Relaxed structures: PdSeS

Films of PdSeS were cut with (010) or (100) faces. Each has the bulk's composition, and bare surfaces. Indices refer to the conventional cell of the ordered crystal (P212121). The in-plane lattice was held at the bulk's, and all atoms relaxed.

The (010) surface of PdSeS (P212121), 8.6 Å film, relaxed in PBEsol (GPAW):
18
Lattice="7.4962 0 0 0 5.6044 0 0 0 20.0422" pbc="T T F"
S 2.814 0.777 6.314
Se 0.905 3.588 6.271
Pd 3.098 2.853 7.177
Pd 0.763 0.138 7.281
S 7.324 2.206 7.722
Se 4.039 5.012 7.679
S 0.658 4.989 9.444
Se 2.966 2.161 9.488
Pd 0.006 2.846 9.972
Pd 3.754 5.561 10.07
Se 6.714 0.641 10.554
S 4.406 3.417 10.599
S 3.576 0.596 12.32
Se 0.291 3.394 12.363
Pd 4.511 2.664 12.761
Pd 6.846 5.553 12.866
S 6.562 2.025 13.728
Se 4.653 4.818 13.771

The (100) surface of PdSeS (P212121), 8.4 Å film, relaxed in PBEsol (GPAW):
18
Lattice="5.7104 0 0 0 7.4962 0 0 0 19.9966" pbc="T T F"
S 0.72 2.875 6.611
Se 2.113 6.068 6.74
Pd 2.739 3.686 7.277
S 3.559 0.054 7.574
Se 5.079 4.136 7.821
Pd 5.68 6.515 7.766
Se 0.649 0.997 9.107
S 2.233 4.069 9.572
Pd 2.894 0.221 9.819
Pd 0.039 3.527 10.178
S 5.088 7.175 10.425
Se 3.504 2.751 10.89
Pd 2.824 4.729 12.231
Se 2.224 7.108 12.176
S 0.704 3.694 12.423
Pd 5.595 0.062 12.72
Se 4.968 5.176 13.256
S 3.575 0.873 13.386
